Relaxed structures: Zr3S2Se4

One point defect at a time was put into Zr3S2Se4: Se-on-S antisite; Zr vacancy (next to 6 Se); Se-on-Zr antisite (next to 6 Se). The perfect cell has 36 atoms. Its lattice was held, and the atoms relaxed.

A neutral Se-on-S antisite in Zr3S2Se4 (P-3m1), 36-atom cell, relaxed in r2SCAN+D3(BJ):
{"group": "P3m1", "cell": {"a": 7.494, "c": 18.181}, "sites": [["S", "1c", "2/3", "1/3", 0.9174], ["S", "3d", 0.1669, 0.3339, 0.917], ["S", "3d", 0.5001, 0.0001, 0.0833], ["Se", "1a", 0, 0, 0.0738], ["Se", "1a", 0, 0, 0.4132], ["Se", "1a", 0, 0, 0.7532], ["Se", "1c", "2/3", "1/3", 0.2483], ["Se", "1c", "2/3", "1/3", 0.5872], ["Se", "3d", 0.0001, 0.5, 0.4132], ["Se", "3d", 0.1664, 0.3329, 0.2472], ["Se", "3d", 0.1666, 0.3333, 0.5872], ["Se", "3d", 0.5002, 0.0003, 0.753], ["Zr", "1b", "1/3", "2/3", 0.1583], ["Zr", "1b", "1/3", "2/3", 0.5003], ["Zr", "1b", "1/3", "2/3", 0.8412], ["Zr", "3d", 0.3333, 0.1667, 0.5002], ["Zr", "3d", 0.3335, 0.1668, 0.8415], ["Zr", "3d", 0.3358, 0.1679, 0.1598]]}

A neutral Se-on-S antisite in Zr3S2Se4 (P-3m1), 36-atom cell, relaxed in PBE+D3(BJ):
{"group": "P3m1", "cell": {"a": 7.408, "c": 17.793}, "sites": [["S", "1c", "2/3", "1/3", 0.9202], ["S", "3d", 0.1669, 0.3338, 0.9196], ["S", "3d", 0.5001, 0.0001, 0.0806], ["Se", "1a", 0, 0, 0.0707], ["Se", "1a", 0, 0, 0.4098], ["Se", "1a", 0, 0, 0.7495], ["Se", "1c", "2/3", "1/3", 0.252], ["Se", "1c", "2/3", "1/3", 0.5906], ["Se", "3d", 0.0002, 0.5001, 0.4098], ["Se", "3d", 0.1665, 0.333, 0.2509], ["Se", "3d", 0.1666, 0.3333, 0.5907], ["Se", "3d", 0.5001, 0.0002, 0.7493], ["Zr", "1b", "1/3", "2/3", 0.1581], ["Zr", "1b", "1/3", "2/3", 0.5003], ["Zr", "1b", "1/3", "2/3", 0.8414], ["Zr", "3d", 0.3333, 0.1666, 0.5002], ["Zr", "3d", 0.3337, 0.1669, 0.8413], ["Zr", "3d", 0.3358, 0.1679, 0.16]]}

A neutral Zr vacancy (next to 6 Se) in Zr3S2Se4 (P-3m1), 36-atom cell, spin-polarized, relaxed in PBE+D3(BJ):
{"group": "P-3m1", "cell": {"a": 7.408, "c": 17.793}, "sites": [["S", "2d", "1/3", "2/3", 0.9171], ["S", "6i", 0.1674, 0.3348, 0.0823], ["Se", "2d", "1/3", "2/3", 0.2549], ["Se", "2d", "1/3", "2/3", 0.5913], ["Se", "6i", 0.1625, 0.3251, 0.4152], ["Se", "6i", 0.1659, 0.3318, 0.7468], ["Zr", "2c", 0, 0, 0.1599], ["Zr", "3f", 0, 0.5, 0.5], ["Zr", "6i", 0, 0.5, 0.8385]]}

A neutral Se-on-Zr antisite (next to 6 Se) in Zr3S2Se4 (P-3m1), 36-atom cell, relaxed in r2SCAN+D3(BJ):
{"group": "P-3m1", "cell": {"a": 7.494, "c": 18.181}, "sites": [["S", "2d", "1/3", "2/3", 0.9177], ["S", "6i", 0.1671, 0.3342, 0.0822], ["Se", "1b", 0, 0, 0.5], ["Se", "2d", "1/3", "2/3", 0.2473], ["Se", "2d", "1/3", "2/3", 0.587], ["Se", "6i", 0.1638, 0.3276, 0.4143], ["Se", "6i", 0.1665, 0.3329, 0.7539], ["Zr", "2c", 0, 0, 0.1575], ["Zr", "3f", 0, 0.5, 0.5], ["Zr", "6i", 0.0003, 0.5002, 0.8419]]}

A neutral Se-on-Zr antisite (next to 6 Se) in Zr3S2Se4 (P-3m1), 36-atom cell, relaxed in PBE+D3(BJ):
{"group": "P-3m1", "cell": {"a": 7.408, "c": 17.793}, "sites": [["S", "2d", "1/3", "2/3", 0.9202], ["S", "6i", 0.1673, 0.3347, 0.0794], ["Se", "1b", 0, 0, 0.5], ["Se", "2d", "1/3", "2/3", 0.2516], ["Se", "2d", "1/3", "2/3", 0.5905], ["Se", "6i", 0.1644, 0.3287, 0.4108], ["Se", "6i", 0.1663, 0.3326, 0.7503], ["Zr", "2c", 0, 0, 0.1574], ["Zr", "3f", 0, 0.5, 0.5], ["Zr", "6i", 0.0003, 0.5001, 0.8419]]}
